Cd2ZnS2Te (Imm2)

The starting structure is that of CdS (F-43m), with 1/3 of the Cd replaced by Zn and 1/3 of the S replaced by Te in one ordered arrangement.

PBE: plane-wave DFT (VASP), gave the structure
HSE06@PBE: hybrid DFT (GPAW), at the PBE geometry
SevenNet-0: machine-learned potential, relaxed for itself
GLLB-SC: DFT with a model potential (GPAW), at the PBE geometry

Computing times, on virtual CPUs of a shared server
Method | k-points | One run
PBE (VASP) | 6×6×6 | not given
GLLB-SC (GPAW) | 6×6×6 | 6.2 min on 2 CPUs
HSE06@PBE (GPAW) | 3×3×3 | 6.7 min on 2 CPUs
SevenNet-0 | n/a | under 1 s on 1 CPU
One run is the wall time to compute the 6-atom cell from scratch, at fixed geometry with those k-points, plus any analysis of its bands, orbitals and charges, which differs between methods.

Spin-orbit coupling is left out of the properties listed below, though the crystal holds Te. The formation energy's elemental references include the S8 molecule.

Property | Method and value
Band gap (eV) | PBE gives 0.48, HSE06@PBE gives 1.20, GLLB-SC gives 1.19
Formation energy (eV/atom) | PBE gives −0.563, SevenNet-0 gives −0.584
Volume per atom (Å³) | PBE gives 27.11, SevenNet-0 gives 27.16
Bulk modulus (GPa) | SevenNet-0 gives 47
Harmonic-mean electron mass (m_e) | PBE gives 0.086

In PBE the gap is direct; the valence edge is mainly Te p and S p; the conduction edge is mainly Cd s, S s and Zn s.

At 0 K, SevenNet-0 finds no imaginary vibration in a supercell of 24 atoms.

The crystal is orthorhombic (Imm2). Its primitive cell in fractional coordinates:
a, b, c = 4.28, 4.214, 9.504 Å; α, β, γ = 102.81°, 76.99°, 90°
S 0.7436 0.7564 0.5128
S 0.0811 0.4189 0.8379
Zn 0.013 0.987 0.9741
Cd 0.3239 0.6761 0.3522
Cd 0.6614 0.3386 0.6772
Te 0.4271 0.0729 0.1458

Zn has 2 S at 2.44 and 2 Te at 2.64 Å.